Relaxed structures: IrCo2Ni

Films of IrCo2Ni with (110) faces were cut to different thicknesses. Each has the bulk's composition, and bare surfaces. Indices refer to the conventional cell of the ordered crystal (Pmmm). On the tetragonal axes of the simpler crystal in which Ni and Ir aren't told apart, (110) is of the type {101}. The in-plane lattice was held at the bulk's, and all atoms relaxed.

IrCo2Ni (Pmmm), spin-polarized, not the ground state, relaxed in PBE (VASP):
{"group": "Pmmm", "cell": {"a": 2.584, "b": 3.606, "c": 5.116}, "sites": [["Co", "2q", 0, 0, 0.2599], ["Ir", "1f", 0.5, 0.5, 0], ["Ni", "1h", 0.5, 0.5, 0.5]]}

IrCo2Ni (Pmmm), spin-polarized, not the ground state, relaxed in PW91 (SIESTA):
{"group": "Pmmm", "cell": {"a": 2.588, "b": 3.612, "c": 5.123}, "sites": [["Co", "2q", 0, 0, 0.2617], ["Ir", "1f", 0.5, 0.5, 0], ["Ni", "1h", 0.5, 0.5, 0.5]]}

The (110) surface of IrCo2Ni (Pmmm), 4.2 Å film, spin-polarized, not the ground state, relaxed in PBE (VASP):
8
Lattice="5.1159 0 0 0 4.4361 0 0 0 15.1009" pbc="T T F"
Ir 0 0.717 6.531
Ni 2.558 0.697 6.527
Co 1.324 2.886 6.564
Co 3.792 2.886 6.564
Co 1.324 1.47 8.537
Co 3.792 1.47 8.537
Ir 0 3.639 8.57
Ni 2.558 3.659 8.574

The (110) surface of IrCo2Ni (Pmmm), 4.2 Å film, spin-polarized, not the ground state, relaxed in PW91 (SIESTA):
8
Lattice="5.1233 0 0 0 4.4437 0 0 0 15.1009" pbc="T T F"
Ir 0 0.725 6.527
Ni 2.562 0.695 6.535
Co 1.329 2.898 6.572
Co 3.794 2.898 6.572
Co 1.329 1.466 8.529
Co 3.794 1.466 8.529
Ir 0 3.638 8.574
Ni 2.562 3.669 8.566

The (110) surface of IrCo2Ni (Pmmm), 6.3 Å film, spin-polarized, not the ground state, relaxed in PBE (VASP):
12
Lattice="5.1159 0 0 0 4.4361 0 0 0 17.2018" pbc="T T F"
Ir 0 0.703 6.507
Ni 2.558 0.67 6.534
Co 1.328 2.872 6.566
Co 3.787 2.872 6.566
Co 1.33 1.425 8.601
Co 3.785 1.425 8.601
Ir 0 3.643 8.601
Ni 2.558 3.643 8.601
Co 1.328 4.414 10.636
Co 3.787 4.414 10.636
Ir 0 2.147 10.695
Ni 2.558 2.18 10.668

The (110) surface of IrCo2Ni (Pmmm), 6.3 Å film, spin-polarized, not the ground state, relaxed in PW91 (SIESTA):
12
Lattice="5.1233 0 0 0 4.4437 0 0 0 17.2018" pbc="T T F"
Ir 0 0.712 6.512
Ni 2.562 0.673 6.545
Co 1.336 2.884 6.57
Co 3.788 2.884 6.57
Co 1.34 1.428 8.601
Co 3.783 1.428 8.601
Ir 0 3.65 8.601
Ni 2.562 3.65 8.601
Co 1.336 4.415 10.632
Co 3.788 4.415 10.632
Ir 0 2.143 10.69
Ni 2.562 2.183 10.657

The (110) surface of IrCo2Ni (Pmmm), 8.4 Å film, spin-polarized, not the ground state, relaxed in PBE (VASP):
16
Lattice="5.1159 0 0 0 4.4361 0 0 0 19.3027" pbc="T T F"
Ir 0 0.718 6.482
Ni 2.558 0.675 6.536
Co 1.328 2.875 6.567
Co 3.788 2.875 6.567
Co 1.325 1.421 8.563
Co 3.791 1.421 8.563
Ni 2.558 3.635 8.623
Ir 0 3.66 8.61
Ir 0 2.121 10.693
Ni 2.558 2.146 10.68
Co 1.325 4.36 10.74
Co 3.791 4.36 10.74
Co 1.328 2.906 12.736
Co 3.788 2.906 12.736
Ir 0 0.627 12.82
Ni 2.558 0.67 12.766

The (110) surface of IrCo2Ni (Pmmm), 8.4 Å film, spin-polarized, not the ground state, relaxed in PW91 (SIESTA):
16
Lattice="5.1233 0 0 0 4.4437 0 0 0 19.3027" pbc="T T F"
Ir 0 0.734 6.487
Ni 2.562 0.683 6.545
Co 1.336 2.895 6.574
Co 3.787 2.895 6.574
Co 1.336 1.437 8.553
Co 3.787 1.437 8.553
Ir 0 3.679 8.615
Ni 2.562 3.654 8.629
Ir 0 2.112 10.688
Ni 2.562 2.137 10.674
Co 1.336 4.354 10.75
Co 3.787 4.354 10.75
Co 1.336 2.896 12.729
Co 3.787 2.896 12.729
Ir 0 0.613 12.815
Ni 2.562 0.664 12.758
